YMnAl (P4/nmm)

This crystal was modelled from YMnSi (P4/nmm) by replacing Si by Al.

Structure relaxed by PBEsol in our DFT code. Also run on that structure: r2SCAN (VASP). Relaxed separately: the machine-learned potential PET-OMat-S.

Computing times, on virtual CPUs of a shared Intel Xeon (Granite Rapids) server
Method | k-points | One run
PBEsol (our DFT code) | 9×9×5 | 68 s on 1 CPU
r2SCAN (VASP) | 9×9×5 | not given
PET-OMat-S | n/a | under 1 s on 1 CPU
One run is the wall time to compute the 6-atom cell from scratch, at fixed geometry with those k-points, plus any analysis of its bands, orbitals and charges, which differs between methods.

The density of states is a broadened average over interpolated bands, and can be 20% or more from the value at the Fermi level itself. The formation energy's elemental references include antiferromagnetic fcc Mn. Bulk YMnAl was computed with parallel spins. At its relaxed geometry under PBEsol, the lower of two antiparallel starts ends within 15 meV per magnetic atom, so the true order is left open.

The crystal is tetragonal (P4/nmm). Its primitive cell in POSCAR format:
YMnAl
1.0
4.1875 0 0
0 4.1875 0
0 0 6.7494
Al Mn Y
2 2 2
Direct
0 0.5 0.7969
0.5 0 0.2031
0 0 0
0.5 0.5 0
0.5 0 0.682
0 0.5 0.318

At 0 K, PBEsol finds no imaginary vibration at the zone centre, though PET-OMat-S finds it unstable, with imaginary vibration in a supercell of 48 atoms (down to 45i cm⁻¹).

Formation energy (eV/atom): PBEsol gives −0.158, PET-OMat-S gives −0.214
Spin moment per atom (μB): PBEsol gives 0.79, r2SCAN gives 1.01
Volume per atom (Å³): PBEsol gives 19.73, PET-OMat-S gives 20.45
Bulk modulus (GPa): PBEsol gives 79, PET-OMat-S gives 63
Density of states at E_F (states/eV per atom): PBEsol gives 0.88, r2SCAN gives 0.53
Shear modulus (GPa): PBEsol gives 32, PET-OMat-S gives 30
Debye temperature from elasticity (K): PBEsol gives 320, PET-OMat-S gives 309
Highest phonon at Γ (cm⁻¹): PBEsol gives 334, PET-OMat-S gives 324

It has no band gap in PBEsol, and the states at the Fermi level are mainly Mn d and Y d.